Relaxed structures: Ba3Zr2HfO9

In Ba3Zr2HfO9, every Ba atom was replaced by Ca, Ge or Sr. Each began in the structure of Ba3Zr2HfO9, and the atoms and the lattice relaxed within its symmetry.

Sr3Zr2HfO9 (P-3m1), held on the lattice of Ba3Zr2HfO9, relaxed in PBE (VASP):
{"group": "P-3m1", "cell": {"a": 5.963, "c": 7.303}, "sites": [["Hf", "1a", 0, 0, 0], ["O", "3f", 0, 0.5, 0.5], ["O", "6i", 0.1658, 0.3316, 0.1655], ["Sr", "1b", 0, 0, 0.5], ["Sr", "2d", "1/3", "2/3", 0.8333], ["Zr", "2d", "1/3", "2/3", 0.3321]]}
